Relaxed structures: Si3N4

In Si3N4, one N atom in 16 was replaced by C, O or S. All runs used one cell of 28 atoms, in which the atoms and the lattice relaxed.

C substituting for N in Si3N4 (I-43d), 1 in 16, spin-polarized, relaxed in r2SCAN (VASP):
{"group": "R3", "cell": {"a": 9.192, "c": 11.096}, "sites": [["C", "3a", 0, 0, 0.2792], ["N", "3a", 0, 0, 0.0372], ["N", "3a", 0, 0, 0.5254], ["N", "3a", 0, 0, 0.7829], ["N", "9b", 0.1423, 0.3492, 0.8223], ["N", "9b", 0.1445, 0.7938, 0.0736], ["N", "9b", 0.1453, 0.7905, 0.5729], ["N", "9b", 0.1474, 0.3593, 0.3225], ["Si", "9b", 0.1597, 0.4516, 0.958], ["Si", "9b", 0.1656, 0.7074, 0.2074], ["Si", "9b", 0.1667, 0.7097, 0.7101], ["Si", "9b", 0.1693, 0.4599, 0.4583]]}

O substituting for N in Si3N4 (I-43d), 1 in 16, relaxed in r2SCAN (VASP):
{"group": "R3", "cell": {"a": 9.145, "c": 11.162}, "sites": [["N", "3a", 0, 0, 0.0356], ["N", "3a", 0, 0, 0.5295], ["N", "3a", 0, 0, 0.7837], ["N", "9b", 0.145, 0.3542, 0.8216], ["N", "9b", 0.1454, 0.7908, 0.5726], ["N", "9b", 0.1458, 0.7906, 0.0724], ["N", "9b", 0.146, 0.3551, 0.3228], ["O", "3a", 0, 0, 0.2843], ["Si", "9b", 0.1596, 0.4501, 0.9578], ["Si", "9b", 0.1661, 0.7075, 0.2083], ["Si", "9b", 0.1666, 0.7079, 0.7082], ["Si", "9b", 0.1679, 0.4596, 0.4586]]}

S substituting for N in Si3N4 (I-43d), 1 in 16, relaxed in r2SCAN (VASP):
{"group": "R3", "cell": {"a": 9.291, "c": 11.231}, "sites": [["N", "3a", 0, 0, 0.0276], ["N", "3a", 0, 0, 0.53], ["N", "3a", 0, 0, 0.7818], ["N", "9b", 0.1365, 0.3431, 0.8207], ["N", "9b", 0.1399, 0.7949, 0.076], ["N", "9b", 0.1437, 0.7893, 0.5726], ["N", "9b", 0.1485, 0.362, 0.3231], ["S", "3a", 0, 0, 0.2731], ["Si", "9b", 0.1363, 0.4202, 0.9604], ["Si", "9b", 0.1663, 0.7073, 0.2078], ["Si", "9b", 0.1716, 0.7135, 0.7098], ["Si", "9b", 0.1752, 0.4621, 0.4588]]}

S substituting for N in Si3N4 (I-43d), 1 in 16, relaxed in LDA (GPAW):
{"group": "R3", "cell": {"a": 9.263, "c": 11.199}, "sites": [["N", "3a", 0, 0, 0.0254], ["N", "3a", 0, 0, 0.5285], ["N", "3a", 0, 0, 0.7805], ["N", "9b", 0.1372, 0.3425, 0.821], ["N", "9b", 0.1405, 0.7961, 0.0765], ["N", "9b", 0.1445, 0.7908, 0.5733], ["N", "9b", 0.1493, 0.3612, 0.3235], ["S", "3a", 0, 0, 0.2695], ["Si", "9b", 0.1363, 0.4205, 0.9607], ["Si", "9b", 0.1663, 0.707, 0.2078], ["Si", "9b", 0.1717, 0.7135, 0.7101], ["Si", "9b", 0.1755, 0.4621, 0.459]]}
